Relaxed structures: SnSi3C2Ge2

Hydrostatic pressure was applied to SnSi3C2Ge2. The atoms and the lattice relaxed at each pressure.

SnSi3C2Ge2 (Pm), unstable to distortion according to a learned potential, relaxed in r2SCAN (VASP):
{"group": "Pm", "cell": {"a": 4.934, "b": 3.136, "c": 8.082, "beta": 91.21}, "sites": [["C", "1a", 0.2533, 0, 0.1931], ["C", "1b", 0.7461, 0.5, 0.0304], ["Ge", "1a", 0.2124, 0, 0.7922], ["Ge", "1b", 0.6538, 0.5, 0.4806], ["Si", "1a", 0.9646, 0, 0.0407], ["Si", "1b", 0.4685, 0.5, 0.1915], ["Si", "1b", 0.5858, 0.5, 0.806], ["Sn", "1a", 0.1155, 0, 0.4655]]}

SnSi3C2Ge2 (Pm), unstable to distortion according to a learned potential, relaxed in PBEsol (GPAW):
{"group": "Pm", "cell": {"a": 4.905, "b": 3.124, "c": 8.106, "beta": 91.08}, "sites": [["C", "1a", 0.2509, 0, 0.1956], ["C", "1b", 0.7439, 0.5, 0.0306], ["Ge", "1a", 0.2099, 0, 0.7905], ["Ge", "1b", 0.6517, 0.5, 0.4812], ["Si", "1a", 0.9632, 0, 0.0422], ["Si", "1b", 0.4682, 0.5, 0.1922], ["Si", "1b", 0.597, 0.5, 0.8035], ["Sn", "1a", 0.1152, 0, 0.4642]]}

SnSi3C2Ge2 (Pm), unstable to distortion according to a learned potential, relaxed in optB88-vdW (VASP):
{"group": "Pm", "cell": {"a": 4.964, "b": 3.165, "c": 8.287, "beta": 91.24}, "sites": [["C", "1a", 0.2553, 0, 0.1893], ["C", "1b", 0.7469, 0.5, 0.0341], ["Ge", "1a", 0.2074, 0, 0.7923], ["Ge", "1b", 0.6487, 0.5, 0.478], ["Si", "1a", 0.9637, 0, 0.0437], ["Si", "1b", 0.4679, 0.5, 0.1894], ["Si", "1b", 0.5936, 0.5, 0.8103], ["Sn", "1a", 0.1165, 0, 0.4628]]}

SnSi3C2Ge2 (Pm), unstable to distortion according to a learned potential, relaxed in rev-vdW-DF2 (CP2K):
{"group": "Pm", "cell": {"a": 4.992, "b": 3.161, "c": 8.248, "beta": 91.38}, "sites": [["C", "1a", 0.2576, 0, 0.1877], ["C", "1b", 0.7487, 0.5, 0.0341], ["Ge", "1a", 0.209, 0, 0.7934], ["Ge", "1b", 0.646, 0.5, 0.4793], ["Si", "1a", 0.9644, 0, 0.0434], ["Si", "1b", 0.4689, 0.5, 0.1884], ["Si", "1b", 0.5927, 0.5, 0.8102], ["Sn", "1a", 0.1127, 0, 0.4636]]}

SnSi3C2Ge2 (Pm), at 5 GPa, relaxed in r2SCAN (VASP):
{"group": "Pm", "cell": {"a": 4.86, "b": 3.089, "c": 7.983, "beta": 91.11}, "sites": [["C", "1a", 0.2512, 0, 0.196], ["C", "1b", 0.7443, 0.5, 0.0293], ["Ge", "1a", 0.2112, 0, 0.7912], ["Ge", "1b", 0.6528, 0.5, 0.4812], ["Si", "1a", 0.9645, 0, 0.0408], ["Si", "1b", 0.4696, 0.5, 0.193], ["Si", "1b", 0.5913, 0.5, 0.8023], ["Sn", "1a", 0.1151, 0, 0.4662]]}

SnSi3C2Ge2 (Pm), at 5 GPa, relaxed in PBEsol (GPAW):
{"group": "Pm", "cell": {"a": 4.82, "b": 3.075, "c": 8.024, "beta": 90.97}, "sites": [["C", "1a", 0.2481, 0, 0.199], ["C", "1b", 0.7414, 0.5, 0.0292], ["Ge", "1a", 0.2082, 0, 0.7895], ["Ge", "1b", 0.6502, 0.5, 0.4813], ["Si", "1a", 0.9633, 0, 0.0424], ["Si", "1b", 0.4693, 0.5, 0.1938], ["Si", "1b", 0.605, 0.5, 0.7994], ["Sn", "1a", 0.1146, 0, 0.4653]]}

SnSi3C2Ge2 (Pm), at 5 GPa, relaxed in rev-vdW-DF2 (CP2K):
{"group": "Pm", "cell": {"a": 4.903, "b": 3.114, "c": 8.103, "beta": 91.19}, "sites": [["C", "1a", 0.2548, 0, 0.1922], ["C", "1b", 0.7469, 0.5, 0.032], ["Ge", "1a", 0.2093, 0, 0.792], ["Ge", "1b", 0.6458, 0.5, 0.4805], ["Si", "1a", 0.9647, 0, 0.043], ["Si", "1b", 0.4701, 0.5, 0.1906], ["Si", "1b", 0.5979, 0.5, 0.805], ["Sn", "1a", 0.1106, 0, 0.4647]]}

SnSi3C2Ge2 (Pm), at 10 GPa, relaxed in r2SCAN (VASP):
{"group": "Pm", "cell": {"a": 4.792, "b": 3.05, "c": 7.911, "beta": 91.05}, "sites": [["C", "1a", 0.2493, 0, 0.198], ["C", "1b", 0.7425, 0.5, 0.0284], ["Ge", "1a", 0.2099, 0, 0.7905], ["Ge", "1b", 0.6518, 0.5, 0.4816], ["Si", "1a", 0.9642, 0, 0.0409], ["Si", "1b", 0.4704, 0.5, 0.1941], ["Si", "1b", 0.5965, 0.5, 0.7996], ["Sn", "1a", 0.1153, 0, 0.4668]]}

SnSi3C2Ge2 (Pm), at 10 GPa, relaxed in PBEsol (GPAW):
{"group": "Pm", "cell": {"a": 4.747, "b": 3.033, "c": 7.963, "beta": 90.9}, "sites": [["C", "1a", 0.2452, 0, 0.2016], ["C", "1b", 0.7386, 0.5, 0.028], ["Ge", "1a", 0.2071, 0, 0.7891], ["Ge", "1b", 0.6488, 0.5, 0.4812], ["Si", "1a", 0.963, 0, 0.0427], ["Si", "1b", 0.4696, 0.5, 0.1947], ["Si", "1b", 0.6128, 0.5, 0.7962], ["Sn", "1a", 0.1148, 0, 0.4666]]}

SnSi3C2Ge2 (Pm), at 10 GPa, relaxed in rev-vdW-DF2 (CP2K):
{"group": "Pm", "cell": {"a": 4.831, "b": 3.07, "c": 8.006, "beta": 91.06}, "sites": [["C", "1a", 0.2523, 0, 0.1953], ["C", "1b", 0.745, 0.5, 0.0307], ["Ge", "1a", 0.2089, 0, 0.7913], ["Ge", "1b", 0.6451, 0.5, 0.4808], ["Si", "1a", 0.9647, 0, 0.043], ["Si", "1b", 0.4707, 0.5, 0.192], ["Si", "1b", 0.604, 0.5, 0.8013], ["Sn", "1a", 0.1094, 0, 0.4656]]}

SnSi3C2Ge2 (Pm), at 15 GPa, relaxed in r2SCAN (VASP):
{"group": "Pm", "cell": {"a": 4.735, "b": 3.015, "c": 7.85, "beta": 90.98}, "sites": [["C", "1a", 0.2474, 0, 0.1998], ["C", "1b", 0.7408, 0.5, 0.0277], ["Ge", "1a", 0.2093, 0, 0.7901], ["Ge", "1b", 0.6509, 0.5, 0.4817], ["Si", "1a", 0.964, 0, 0.0411], ["Si", "1b", 0.4707, 0.5, 0.1949], ["Si", "1b", 0.6016, 0.5, 0.7974], ["Sn", "1a", 0.1152, 0, 0.4673]]}

SnSi3C2Ge2 (Pm), at 15 GPa, relaxed in PBEsol (GPAW):
{"group": "Pm", "cell": {"a": 4.686, "b": 2.995, "c": 7.91, "beta": 90.84}, "sites": [["C", "1a", 0.2425, 0, 0.2038], ["C", "1b", 0.736, 0.5, 0.0267], ["Ge", "1a", 0.2067, 0, 0.7891], ["Ge", "1b", 0.6476, 0.5, 0.481], ["Si", "1a", 0.9627, 0, 0.0428], ["Si", "1b", 0.4697, 0.5, 0.1953], ["Si", "1b", 0.6196, 0.5, 0.7935], ["Sn", "1a", 0.1151, 0, 0.4678]]}

SnSi3C2Ge2 (Pm), at 15 GPa, relaxed in rev-vdW-DF2 (CP2K):
{"group": "Pm", "cell": {"a": 4.768, "b": 3.032, "c": 7.933, "beta": 90.98}, "sites": [["C", "1a", 0.2499, 0, 0.1978], ["C", "1b", 0.7429, 0.5, 0.0296], ["Ge", "1a", 0.2085, 0, 0.7909], ["Ge", "1b", 0.6443, 0.5, 0.4808], ["Si", "1a", 0.9646, 0, 0.0431], ["Si", "1b", 0.471, 0.5, 0.193], ["Si", "1b", 0.6098, 0.5, 0.7984], ["Sn", "1a", 0.109, 0, 0.4665]]}

SnSi3C2Ge2 (Pm), at 20 GPa, relaxed in r2SCAN (VASP):
{"group": "Pm", "cell": {"a": 4.677, "b": 2.983, "c": 7.81, "beta": 90.95}, "sites": [["C", "1a", 0.2455, 0, 0.2014], ["C", "1b", 0.7388, 0.5, 0.027], ["Ge", "1a", 0.2079, 0, 0.7898], ["Ge", "1b", 0.65, 0.5, 0.4817], ["Si", "1a", 0.9639, 0, 0.0413], ["Si", "1b", 0.4711, 0.5, 0.1955], ["Si", "1b", 0.607, 0.5, 0.7954], ["Sn", "1a", 0.1159, 0, 0.4679]]}

SnSi3C2Ge2 (Pm), at 20 GPa, relaxed in PBEsol (GPAW):
{"group": "Pm", "cell": {"a": 4.634, "b": 2.961, "c": 7.867, "beta": 90.8}, "sites": [["C", "1a", 0.2398, 0, 0.2056], ["C", "1b", 0.7332, 0.5, 0.0256], ["Ge", "1a", 0.2063, 0, 0.7892], ["Ge", "1b", 0.6467, 0.5, 0.4807], ["Si", "1a", 0.9624, 0, 0.043], ["Si", "1b", 0.4697, 0.5, 0.1957], ["Si", "1b", 0.6262, 0.5, 0.7913], ["Sn", "1a", 0.1156, 0, 0.4689]]}

SnSi3C2Ge2 (Pm), at 20 GPa, relaxed in optB88-vdW (VASP):
{"group": "Pm", "cell": {"a": 4.696, "b": 3.001, "c": 7.905, "beta": 90.89}, "sites": [["C", "1a", 0.2459, 0, 0.2005], ["C", "1b", 0.7388, 0.5, 0.0282], ["Ge", "1a", 0.2067, 0, 0.7904], ["Ge", "1b", 0.6461, 0.5, 0.4803], ["Si", "1a", 0.9629, 0, 0.0435], ["Si", "1b", 0.4702, 0.5, 0.1941], ["Si", "1b", 0.6156, 0.5, 0.7956], ["Sn", "1a", 0.1138, 0, 0.4675]]}

SnSi3C2Ge2 (Pm), at 20 GPa, relaxed in rev-vdW-DF2 (CP2K):
{"group": "Pm", "cell": {"a": 4.713, "b": 2.997, "c": 7.874, "beta": 90.93}, "sites": [["C", "1a", 0.2476, 0, 0.1998], ["C", "1b", 0.7407, 0.5, 0.0285], ["Ge", "1a", 0.208, 0, 0.7906], ["Ge", "1b", 0.6437, 0.5, 0.4808], ["Si", "1a", 0.9643, 0, 0.0432], ["Si", "1b", 0.4712, 0.5, 0.1937], ["Si", "1b", 0.6154, 0.5, 0.796], ["Sn", "1a", 0.1091, 0, 0.4674]]}
